Computed properties of Ni3AlIn2 (P-3m1)

This crystal was built from NiAl (Pm-3m) by replacing 66.7% of the Al by In in an ordered pattern.

How was it computed?
VASP relaxed the cell in r2SCAN, with PBE PAW potentials (Al, Ni, In_d), a 450 eV cutoff, Gaussian smearing of 0.1 eV. That geometry also served for the hybrid HSE06 (VASP). A copy was also relaxed with PBEsol (VASP) and the machine-learned potential PET-OMAD-S.

Computing times, on virtual CPUs of a shared Intel Xeon server
Method | k-points | One run
r2SCAN (VASP) | 10×10×7 | 4.1 min on 2 CPUs
PBEsol (VASP) | 10×10×7 | 79 s on 1 CPU
HSE06 (VASP) | 8×8×6 | 14 min on 16 CPUs
PET-OMAD-S | n/a | under 1 s on 1 CPU
One run is the wall time to compute the 6-atom cell from scratch, at fixed geometry with those k-points, plus any analysis of its bands, orbitals and charges, which differs between methods. HSE06 (VASP) takes its exact exchange from every second k-point along each axis.

A machine-learned potential finds that this structure, once disturbed, distorts and gains at least 20 meV per atom. The properties listed below are for a state with no moment on Ni. HSE06 tends to make a metal's bands too wide and its moments too large, so a GGA is often nearer to measurement. The density of states is a broadened average over interpolated bands, and can be 20% or more from the value at the Fermi level itself.

Where are the atoms?
Trigonal, P-3m1 (No. 164), with a = 4.280 Å, c = 5.325 Å
In 2d (2/3, 1/3, 0.331)
Al 1a (0, 0, 0)
Ni 2d (1/3, 2/3, 0.150), 1b (0, 0, 1/2)

What is known of its stability?
At 0 K, PBEsol finds no imaginary vibration at the zone centre, though PET-OMAD-S finds a vibration that is very soft or unstable.

What does the calculation predict?
Property | r2SCAN | HSE06 | PBEsol | PET-OMAD-S
Formation energy (eV/atom) | −0.253 | n/a | −0.270 | n/a
Volume per atom (Å³) | 14.08 | n/a | 13.93 | 13.92
Bulk modulus (GPa) | n/a | n/a | 148 | 137
Density of states within 0.4 eV of E_F (states/eV per atom) | 0.46 | 0.31 | 0.47 | n/a

It has no band gap in r2SCAN, and the states at the Fermi level are mainly Ni d. It has none in HSE06 either.